Computed properties of Ba3SrSi8 (Cmmm)

The starting structure is that of BaSi2 (P6/mmm), with 1/4 of the Ba replaced by Sr in one ordered arrangement.

How was it computed?
We optimised the atoms and lattice with plane-wave PBEsol in GPAW, keeping the symmetry. For comparison we relaxed it with the machine-learned potential PET-OMAD-S.

Computing times, on virtual CPUs of a shared server
Method | k-points | One run
PBEsol (GPAW) | 5×5×4 | 2.6 min on 2 CPUs
rSCAN (Quantum ESPRESSO) | 5×5×4 | not given
PET-OMAD-S | n/a | under 1 s on 1 CPU
One run is the wall time to compute the 12-atom cell from scratch, at fixed geometry with those k-points, plus any analysis of its bands, orbitals and charges, which differs between methods.

A machine-learned potential finds that this structure, once disturbed, distorts and gains at least 11 meV per atom. The density of states is a broadened average over interpolated bands, and can be 20% or more from the value at the Fermi level itself. PBEsol: This metal's phonons change too much with the k-mesh or smearing to give. The k-mesh alone can make changes of about 3% in the density of states, so its trend here is hardly resolved.

What does the calculation predict?
Formation energy (eV/atom): PBEsol gives −0.390, PET-OMAD-S gives −0.390
Volume per atom (Å³): PBEsol gives 23.92, PET-OMAD-S gives 23.96
Density of states within 0.4 eV of E_F (states/eV per atom): PBEsol gives 0.52

It has no band gap in PBEsol, and the states at the Fermi level are mainly Si p and Si s.

What is known of its stability?
At 0 K, PBEsol finds it unstable, with imaginary vibration at the zone centre (down to 50i cm⁻¹).

Where are the atoms?
data_Ba3SrSi8
_symmetry_space_group_name_H-M 'Cmmm'
_symmetry_Int_Tables_number 65
_cell_length_a 8.329
_cell_length_b 9.813
_cell_length_c 7.025
_cell_angle_alpha 90
_cell_angle_beta 90
_cell_angle_gamma 90
loop_
_atom_site_label
_atom_site_fract_x
_atom_site_fract_y
_atom_site_fract_z
Si1 0.25 0.25 0.1674
Si2 0 0.254 0.3302
Sr1 0 0.5 0
Ba1 0 0 0
Ba2 0.2486 0 0.5